Relaxed structures: UNCl

Films of UNCl with (100) faces were cut to different thicknesses. Each has the bulk's composition, and bare surfaces. The in-plane lattice was held at the bulk's, and all atoms relaxed.

The (100) surface of UNCl (P4/nmm), 3.8 Å film, spin-polarized, relaxed in PBEsol:
6
Lattice="3.8148 0 0 0 6.9695 0 0 0 14.9074" pbc="T T F"
Cl 0 2.985 5.983
N 1.907 6.35 6.74
U 0 5.545 7.398
U 1.907 1.425 7.509
N 0 0.62 8.167
Cl 1.907 3.984 8.924

The (100) surface of UNCl (P4/nmm), 7.6 Å film, spin-polarized, relaxed in PBEsol:
12
Lattice="3.8148 0 0 0 6.9695 0 0 0 18.7222" pbc="T T F"
Cl 0 2.585 6.473
N 1.907 6.486 6.545
U 0 5.508 6.832
U 1.907 1.059 8.205
N 0 6.898 8.417
Cl 1.907 4.342 8.589
Cl 0 2.627 10.133
N 1.907 0.071 10.305
U 0 5.91 10.517
U 1.907 1.461 11.89
N 0 0.483 12.177
Cl 1.907 4.384 12.249

The (100) surface of UNCl (P4/nmm), 11.4 Å film, spin-polarized, relaxed in PBEsol:
18
Lattice="3.8148 0 0 0 6.9695 0 0 0 22.537" pbc="T T F"
Cl 0 2.525 6.475
N 1.907 6.414 6.544
U 0 5.443 6.806
U 1.907 0.99 8.235
N 0 6.847 8.388
Cl 1.907 4.211 8.598
Cl 0 2.507 10.337
N 1.907 6.961 10.283
U 0 5.786 10.404
U 1.907 1.183 12.133
Cl 1.907 4.463 12.2
N 0 0.009 12.254
Cl 0 2.758 13.939
N 1.907 0.122 14.149
U 0 5.98 14.302
U 1.907 1.527 15.731
N 0 0.555 15.993
Cl 1.907 4.445 16.062

The (100) surface of UNCl (P4/nmm), 15.3 Å film, spin-polarized, relaxed in PBEsol:
24
Lattice="3.8148 0 0 0 6.9695 0 0 0 26.3518" pbc="T T F"
Cl 0 2.512 6.481
N 1.907 6.412 6.545
U 0 5.441 6.796
U 1.907 0.984 8.248
N 0 6.836 8.389
Cl 1.907 4.194 8.588
Cl 0 2.476 10.337
N 1.907 6.925 10.292
U 0 5.764 10.379
U 1.907 1.135 12.176
Cl 1.907 4.356 12.23
N 0 6.95 12.231
N 1.907 0.019 14.12
Cl 0 2.613 14.122
U 0 5.835 14.176
U 1.907 1.206 15.973
Cl 1.907 4.493 16.014
N 0 0.045 16.06
Cl 0 2.776 17.764
N 1.907 0.134 17.963
U 0 5.985 18.103
U 1.907 1.528 19.555
N 0 0.557 19.807
Cl 1.907 4.457 19.871
